Relaxed structures: Mg3CdZn4S8

One point defect at a time was put into Mg3CdZn4S8: Mg vacancy (site 2 of 3); Cd-on-Zn antisite (site 4 of 4). The perfect cell has 64 atoms. Its lattice was held, and the atoms relaxed.

A neutral Mg vacancy (site 2 of 3) in Mg3CdZn4S8 (P3m1), 64-atom cell, spin-polarized, relaxed in r2SCAN:
{"group": "P3m1", "cell": {"a": 7.837, "c": 25.755}, "sites": [["Cd", "1b", "1/3", "2/3", 0.2517], ["Cd", "3d", 0.3334, 0.1667, 0.2502], ["Mg", "1b", "1/3", "2/3", 0.6243], ["Mg", "1b", "1/3", "2/3", 0.8704], ["Mg", "3d", 0.3243, 0.1622, 0.8717], ["Mg", "3d", 0.3338, 0.1669, 0.6244], ["Mg", "3d", 0.5031, 0.0062, 0.9966], ["S", "1a", 0, 0, 0.4098], ["S", "1a", 0, 0, 0.9079], ["S", "1b", "1/3", "2/3", 0.154], ["S", "1b", "1/3", "2/3", 0.5286], ["S", "1b", "1/3", "2/3", 0.7751], ["S", "1c", "2/3", "1/3", 0.033], ["S", "1c", "2/3", "1/3", 0.2912], ["S", "1c", "2/3", "1/3", 0.6568], ["S", "3d", 0.166, 0.332, 0.2916], ["S", "3d", 0.1666, 0.3333, 0.6562], ["S", "3d", 0.1759, 0.3519, 0.0343], ["S", "3d", 0.3326, 0.1663, 0.7758], ["S", "3d", 0.3331, 0.1666, 0.1522], ["S", "3d", 0.3336, 0.1668, 0.5287], ["S", "3d", 0.5, 0.0001, 0.4095], ["S", "3d", 0.5005, 0.001, 0.9029], ["Zn", "1a", 0, 0, 0.5007], ["Zn", "1c", "2/3", "1/3", 0.1232], ["Zn", "1c", "2/3", "1/3", 0.3818], ["Zn", "1c", "2/3", "1/3", 0.7479], ["Zn", "3d", 0.1663, 0.3327, 0.747], ["Zn", "3d", 0.1665, 0.3329, 0.3821], ["Zn", "3d", 0.1671, 0.3342, 0.1234], ["Zn", "3d", 0.5, 0.0001, 0.5004]]}

A neutral Cd-on-Zn antisite (site 4 of 4) in Mg3CdZn4S8 (P3m1), 64-atom cell, relaxed in r2SCAN:
{"group": "P3m1", "cell": {"a": 7.837, "c": 25.755}, "sites": [["Cd", "1a", 0, 0, 0.3802], ["Cd", "1c", "2/3", "1/3", 0.2506], ["Cd", "3d", 0.1702, 0.3404, 0.2486], ["Mg", "1b", "1/3", "2/3", 0.9996], ["Mg", "1c", "2/3", "1/3", 0.6266], ["Mg", "1c", "2/3", "1/3", 0.8711], ["Mg", "3d", 0.1667, 0.3333, 0.8712], ["Mg", "3d", 0.1667, 0.3335, 0.6244], ["Mg", "3d", 0.3328, 0.1664, 0.9995], ["S", "1a", 0, 0, 0.0327], ["S", "1a", 0, 0, 0.2831], ["S", "1a", 0, 0, 0.6568], ["S", "1b", "1/3", "2/3", 0.4095], ["S", "1b", "1/3", "2/3", 0.9047], ["S", "1c", "2/3", "1/3", 0.1519], ["S", "1c", "2/3", "1/3", 0.532], ["S", "1c", "2/3", "1/3", 0.7761], ["S", "3d", 0.0002, 0.5001, 0.2912], ["S", "3d", 0.0015, 0.5007, 0.6574], ["S", "3d", 0.1665, 0.333, 0.7763], ["S", "3d", 0.1668, 0.3336, 0.5292], ["S", "3d", 0.1674, 0.3348, 0.1505], ["S", "3d", "1/3", "1/6", 0.9046], ["S", "3d", 0.3501, 0.175, 0.4118], ["S", "3d", 0.5003, 0.0005, 0.0322], ["Zn", "1a", 0, 0, 0.1234], ["Zn", "1a", 0, 0, 0.7472], ["Zn", "1b", "1/3", "2/3", 0.5002], ["Zn", "3d", 0.0003, 0.5002, 0.3817], ["Zn", "3d", 0.0007, 0.5003, 0.7476], ["Zn", "3d", 0.3364, 0.1682, 0.502], ["Zn", "3d", 0.5004, 0.0008, 0.1226]]}

A neutral Cd-on-Zn antisite (site 4 of 4) in Mg3CdZn4S8 (P3m1), 64-atom cell, relaxed in PBEsol:
{"group": "P3m1", "cell": {"a": 7.796, "c": 25.639}, "sites": [["Cd", "1a", 0, 0, 0.3801], ["Cd", "1c", "2/3", "1/3", 0.2508], ["Cd", "3d", 0.17, 0.3399, 0.249], ["Mg", "1b", "1/3", "2/3", 0.0003], ["Mg", "1c", "2/3", "1/3", 0.626], ["Mg", "1c", "2/3", "1/3", 0.8709], ["Mg", "3d", 0.1667, 0.3333, 0.871], ["Mg", "3d", 0.1667, 0.3334, 0.6236], ["Mg", "3d", 0.3328, 0.1664, 0.0001], ["S", "1a", 0, 0, 0.034], ["S", "1a", 0, 0, 0.2834], ["S", "1a", 0, 0, 0.6568], ["S", "1b", "1/3", "2/3", 0.4089], ["S", "1b", "1/3", "2/3", 0.9051], ["S", "1c", "2/3", "1/3", 0.1527], ["S", "1c", "2/3", "1/3", 0.5311], ["S", "1c", "2/3", "1/3", 0.7755], ["S", "3d", 0.0002, 0.5001, 0.291], ["S", "3d", 0.0017, 0.5008, 0.6573], ["S", "3d", 0.1665, 0.333, 0.7757], ["S", "3d", 0.1668, 0.3337, 0.5281], ["S", "3d", 0.1674, 0.3348, 0.1514], ["S", "3d", 0.3334, 0.1667, 0.905], ["S", "3d", 0.3499, 0.175, 0.4113], ["S", "3d", 0.5003, 0.0005, 0.0334], ["Zn", "1a", 0, 0, 0.1246], ["Zn", "1a", 0, 0, 0.747], ["Zn", "1b", "1/3", "2/3", 0.4995], ["Zn", "3d", 0.0005, 0.5003, 0.3812], ["Zn", "3d", 0.0007, 0.5004, 0.7474], ["Zn", "3d", 0.3364, 0.1682, 0.5013], ["Zn", "3d", 0.5004, 0.0008, 0.1237]]}
